Mg5Zn3 (Cmmm)

This crystal was derived from Mg5Au3 (Cmmm) by replacing Au by Zn.

Structure relaxed by r2SCAN in the program VASP. Relaxed separately: the machine-learned potential PET-MAD-S 1.6 and optPBE-vdW (VASP).

Computing times, on virtual CPUs of a shared Intel Xeon server
Method | k-points | One run
r2SCAN (VASP) | 7×7×8 | 5.1 min on 2 CPUs
optPBE-vdW (VASP) | 7×7×8 | 2.7 min on 1 CPU
HSE06 (VASP) | 6×6×8 | 11 min on 16 CPUs
PET-MAD-S 1.6 | n/a | under 1 s on 1 CPU
One run is the wall time to compute the 8-atom cell from scratch, at fixed geometry with those k-points, plus any analysis of its bands, orbitals and charges, which differs between methods. HSE06 (VASP) takes its exact exchange from every second k-point along each axis.

A machine-learned potential finds that this structure, once disturbed, distorts and gains at least 9 meV per atom. optPBE-vdW is a nonlocal van der Waals functional whose exchange was fitted to molecular dimers. The density of states is a broadened average over interpolated bands, and can be 20% or more from the value at the Fermi level itself.

The crystal is orthorhombic (Cmmm). Its primitive cell in extended XYZ format, in Å:
8
Lattice="3.646 -4.5421 0 3.646 4.5421 0 0 0 4.4743" pbc="T T T"
Mg 0 0 0
Mg 1.823 2.271 0
Mg 1.823 -2.271 0
Mg 2.065 0 2.237
Mg 5.227 0 2.237
Zn 3.646 0 0
Zn 3.646 -2.497 2.237
Zn 3.646 2.497 2.237

At 0 K, PET-MAD-S 1.6 finds it unstable, with imaginary vibration in a supercell of 64 atoms (down to 37i cm⁻¹).

Property | r2SCAN | PET-MAD-S 1.6 | optPBE-vdW
Formation energy (eV/atom) | −0.039 | −0.058 | −0.068
Volume per atom (Å³) | 18.52 | 18.50 | 19.35
Bulk modulus (GPa) | n/a | 49 | n/a
Density of states at E_F (states/eV per atom) | 0.30 | n/a | 0.37

It has no band gap in r2SCAN. It has none in HSE06 either.